Crystal record: CoCu5Al6 (C2/m)

This crystal was modelled from CoAl (Pm-3m) by replacing 83.3% of the Co by Cu in an ordered pattern.

How was it computed?
The geometry is from PBEsol (420 eV cutoff) under symmetry constraints. Values from the machine-learned potential MACE-MPA-0 follow a separate relaxation.

Computing times, on virtual CPUs of a shared AMD EPYC server
Method | k-points | One run
PBEsol | 10×10×8 | 2.5 min on 1 CPU
r2SCAN | 10×10×8 | 70 s on 2 CPUs
MACE-MPA-0 | n/a | under 1 s on 1 CPU
One run is the wall time to compute the 12-atom cell from scratch, at fixed geometry with those k-points, plus any analysis of its bands, orbitals and charges, which differs between methods.

The properties listed below are for a state with no moment on Co. The density of states is a broadened average over interpolated bands, and can be 20% or more from the value at the Fermi level itself. The k-mesh alone changes the proportions of a cell here by 13.4%, so axial ratios and single lattice constants are uncertain by about that much.

Where are the atoms?
The crystal is monoclinic (C2/m). Its primitive cell in fractional coordinates:
a, b, c = 5.071, 5.071, 6.497 Å; α, β, γ = 75.81°, 75.81°, 70.8°
Al 0.1667 0.6667 0.3333
Al 0.3419 0.8358 0.6591
Al 0.4976 0.9914 0.0075
Al 0.6667 0.1667 0.3333
Al 0.8358 0.3419 0.6591
Al 0.9914 0.4976 0.0075
Cu 0.9961 0.9961 0.9953
Cu 0.1667 0.1667 0.3333
Cu 0.3373 0.3373 0.6713
Cu 0.4969 0.4969 0.9988
Cu 0.8364 0.8364 0.6678
Co 0.6667 0.6667 0.3333

What does the calculation predict?
Formation energy (eV/atom): PBEsol gives −0.277, MACE-MPA-0 gives −0.252
Volume per atom (Å³): PBEsol gives 12.54, MACE-MPA-0 gives 12.96
Bulk modulus (GPa): MACE-MPA-0 gives 130
Density of states within 0.4 eV of E_F (states/eV per atom): PBEsol gives 0.24

It has no band gap in PBEsol. The force field EAM has no result, as it relaxes the crystal to another structure.

What is known of its stability?
At 0 K, PBEsol finds no imaginary vibration at the zone centre.